Relaxed structures: MgF2

A uniaxial stress strained MgF2 along [100]. Positive strain is tensile. The atoms and the rest of the lattice relaxed, so that the only stress is the imposed one.

MgF2 (P42/mnm), -1.5% uniaxial strain along [100], relaxed in PBEsol (VASP):
{"group": "Pnnm", "cell": {"a": 4.556, "b": 4.668, "c": 3.061}, "sites": [["F", "4g", 0.2001, 0.8065, 0.5], ["Mg", "2a", 0, 0, 0]]}

MgF2 (P42/mnm), -3% uniaxial strain along [100], relaxed in PBEsol (VASP):
{"group": "Pnnm", "cell": {"a": 4.487, "b": 4.71, "c": 3.066}, "sites": [["F", "4g", 0.2039, 0.8102, 0.5], ["Mg", "2a", 0, 0, 0]]}

MgF2 (P42/mnm), -4.5% uniaxial strain along [100], relaxed in PBEsol (VASP):
{"group": "Pnnm", "cell": {"a": 4.417, "b": 4.751, "c": 3.073}, "sites": [["F", "4g", 0.2065, 0.8125, 0.5], ["Mg", "2a", 0, 0, 0]]}

MgF2 (P42/mnm), -4.5% uniaxial strain along [100], other dimensions held, relaxed in PBEsol (VASP):
{"group": "Pnnm", "cell": {"a": 4.417, "b": 4.625, "c": 3.055}, "sites": [["F", "4g", 0.2097, 0.8154, 0.5], ["Mg", "2a", 0, 0, 0]]}
